Relaxed structures: Ti3Ag

Biaxial strain was applied to Ti3Ag in the (001) plane. Positive strain is tensile. The atoms and the rest of the lattice relaxed, so that the only stress is the imposed one.

Ti3Ag (Pm-3m), spin-polarized, relaxed in PBE (Quantum ESPRESSO):
{"group": "Pm-3m", "cell": {"a": 4.098}, "sites": [["Ag", "1a", 0, 0, 0], ["Ti", "3c", 0, 0.5, 0.5]]}

Ti3Ag (Pm-3m), -2% biaxial strain in the (001) plane, spin-polarized, relaxed in PBE (Quantum ESPRESSO):
{"group": "P4/mmm", "cell": {"a": 4.016, "c": 4.205}, "sites": [["Ag", "1a", 0, 0, 0], ["Ti", "1c", 0.5, 0.5, 0], ["Ti", "2e", 0, 0.5, 0.5]]}

Ti3Ag (Pm-3m), -1% biaxial strain in the (001) plane, spin-polarized, relaxed in PBE (Quantum ESPRESSO):
{"group": "P4/mmm", "cell": {"a": 4.056, "c": 4.152}, "sites": [["Ag", "1a", 0, 0, 0], ["Ti", "1c", 0.5, 0.5, 0], ["Ti", "2e", 0, 0.5, 0.5]]}

Ti3Ag (Pm-3m), +1% biaxial strain in the (001) plane, spin-polarized, relaxed in PBE (Quantum ESPRESSO):
{"group": "P4/mmm", "cell": {"a": 4.138, "c": 4.042}, "sites": [["Ag", "1a", 0, 0, 0], ["Ti", "1c", 0.5, 0.5, 0], ["Ti", "2e", 0, 0.5, 0.5]]}

Ti3Ag (Pm-3m), +2% biaxial strain in the (001) plane, spin-polarized, relaxed in PBE (Quantum ESPRESSO):
{"group": "P4/mmm", "cell": {"a": 4.179, "c": 3.983}, "sites": [["Ag", "1a", 0, 0, 0], ["Ti", "1c", 0.5, 0.5, 0], ["Ti", "2e", 0, 0.5, 0.5]]}

Ti3Ag (Pm-3m), +2% biaxial strain in the (001) plane, other dimensions held, spin-polarized, relaxed in PBE (Quantum ESPRESSO):
{"group": "P4/mmm", "cell": {"a": 4.179, "c": 4.097}, "sites": [["Ag", "1a", 0, 0, 0], ["Ti", "1c", 0.5, 0.5, 0], ["Ti", "2e", 0, 0.5, 0.5]]}
